Relaxed structures: URu2Si2

Films of URu2Si2 with (100) faces were cut to different thicknesses. Each has the bulk's composition, and bare surfaces. The in-plane lattice was held at the bulk's, and all atoms relaxed.

URu2Si2 (I4/mmm), spin-polarized, not the ground state, relaxed in PBEsol:
{"group": "I4/mmm", "cell": {"a": 4.1, "c": 9.474}, "sites": [["Ru", "4d", 0, 0.5, 0.25], ["Si", "4e", 0, 0, 0.3744], ["U", "2a", 0, 0, 0]]}

URu2Si2 (I4/mmm), spin-polarized, not the ground state, relaxed in r2SCAN (doubtful):
{"group": "I4/mmm", "cell": {"a": 4.165, "c": 9.55}, "sites": [["Ru", "4d", 0, 0.5, 0.25], ["Si", "4e", 0, 0, 0.3702], ["U", "2a", 0, 0, 0]]}

The (100) surface of URu2Si2 (I4/mmm), 4.1 Å film, spin-polarized, not the ground state, relaxed in PBEsol:
10
Lattice="9.4741 0 0 0 4.1001 0 0 0 15.05" pbc="T T F"
Si 1.376 2.05 6.209
Si 8.098 2.05 6.209
Ru 2.589 0 6.595
Ru 6.885 0 6.595
U 4.737 2.05 7.058
U 0 0 7.992
Ru 2.148 2.05 8.455
Ru 7.326 2.05 8.455
Si 3.361 0 8.841
Si 6.113 0 8.841

The (100) surface of URu2Si2 (I4/mmm), 4.1 Å film, spin-polarized, not the ground state, relaxed in r2SCAN (doubtful):
10
Lattice="9.5503 0 0 0 4.1648 0 0 0 15.05" pbc="T T F"
Si 1.243 2.082 5.833
Si 8.307 2.082 5.833
Ru 2.087 0 6.71
Ru 7.463 0 6.71
U 4.775 2.082 7.472
U 0 0 7.578
Ru 2.688 2.082 8.34
Ru 6.862 2.082 8.34
Si 3.532 0 9.217
Si 6.019 0 9.217

The (100) surface of URu2Si2 (I4/mmm), 6.2 Å film, spin-polarized, not the ground state, relaxed in PBEsol:
15
Lattice="9.4741 0 0 0 4.1001 0 0 0 17.1001" pbc="T T F"
Si 1.262 2.05 6.432
Si 8.212 2.05 6.432
Ru 2.514 0 6.531
Ru 6.96 0 6.531
U 4.737 2.05 6.577
U 0 0 8.55
Si 3.552 0 8.55
Si 5.922 0 8.55
Ru 2.356 2.05 8.55
Ru 7.118 2.05 8.55
U 4.737 2.05 10.523
Ru 2.514 0 10.569
Ru 6.96 0 10.569
Si 1.262 2.05 10.668
Si 8.212 2.05 10.668

The (100) surface of URu2Si2 (I4/mmm), 6.2 Å film, spin-polarized, not the ground state, relaxed in r2SCAN:
15
Lattice="9.5503 0 0 0 4.1648 0 0 0 17.1001" pbc="T T F"
Si 1.289 2.082 6.445
Si 8.261 2.082 6.445
Ru 2.469 0 6.539
Ru 7.081 0 6.539
U 4.775 2.082 6.455
U 0 0 8.55
Si 3.567 0 8.55
Si 5.983 0 8.55
Ru 2.409 2.082 8.55
Ru 7.141 2.082 8.55
Ru 2.469 0 10.561
Ru 7.081 0 10.561
U 4.775 2.082 10.645
Si 1.289 2.082 10.655
Si 8.261 2.082 10.655

The (100) surface of URu2Si2 (I4/mmm), 8.2 Å film, spin-polarized, not the ground state, relaxed in PBEsol:
20
Lattice="9.4741 0 0 0 4.1001 0 0 0 19.1501" pbc="T T F"
Si 1.313 2.05 6.413
Si 8.161 2.05 6.413
Ru 2.614 0 6.573
Ru 6.86 0 6.573
U 4.737 2.05 6.621
U 0 0 8.323
Ru 2.421 2.05 8.536
Ru 7.053 2.05 8.536
Si 3.573 0 8.678
Si 5.902 0 8.678
Si 1.165 2.05 10.472
Si 8.31 2.05 10.472
Ru 2.316 0 10.614
Ru 7.158 0 10.614
U 4.737 2.05 10.827
U 0 0 12.529
Ru 2.123 2.05 12.577
Ru 7.351 2.05 12.577
Si 3.424 0 12.737
Si 6.05 0 12.737

The (100) surface of URu2Si2 (I4/mmm), 8.2 Å film, spin-polarized, not the ground state, relaxed in r2SCAN (doubtful):
20
Lattice="9.5503 0 0 0 4.1648 0 0 0 19.1501" pbc="T T F"
Si 1.364 2.082 6.398
U 4.775 2.082 6.425
Si 8.187 2.082 6.398
Ru 2.558 0 6.543
Ru 6.992 0 6.543
U 0 0 8.367
Ru 2.439 2.082 8.544
Ru 7.111 2.082 8.544
Si 3.571 0 8.626
Si 5.979 0 8.626
Si 1.204 2.082 10.524
Si 8.346 2.082 10.524
Ru 2.336 0 10.606
Ru 7.215 0 10.606
U 4.775 2.082 10.783
Ru 2.217 2.082 12.607
Ru 7.333 2.082 12.607
U 0 0 12.725
Si 3.411 0 12.752
Si 6.139 0 12.752
